Relaxed structures: Al

In pure Al, every Al atom was replaced by Ti, Fe or Sb. Each began in the structure of Al, and the atoms and the lattice relaxed within its symmetry.

Fe (Fm-3m), spin-polarized, relaxed in LDA (Quantum ESPRESSO):
{"group": "Fm-3m", "cell": {"a": 3.373}, "sites": [["Fe", "4a", 0, 0, 0]]}

Sb (Fm-3m), unstable to distortion according to a learned potential, relaxed in r2SCAN (VASP):
{"group": "Fm-3m", "cell": {"a": 4.772}, "sites": [["Sb", "4a", 0, 0, 0]]}

Sb (Fm-3m), unstable to distortion according to a learned potential, relaxed in LDA (Quantum ESPRESSO):
{"group": "Fm-3m", "cell": {"a": 4.689}, "sites": [["Sb", "4a", 0, 0, 0]]}

Sb (Fm-3m), unstable to distortion according to a learned potential, relaxed in MS2 (VASP):
{"group": "Fm-3m", "cell": {"a": 4.693}, "sites": [["Sb", "4a", 0, 0, 0]]}
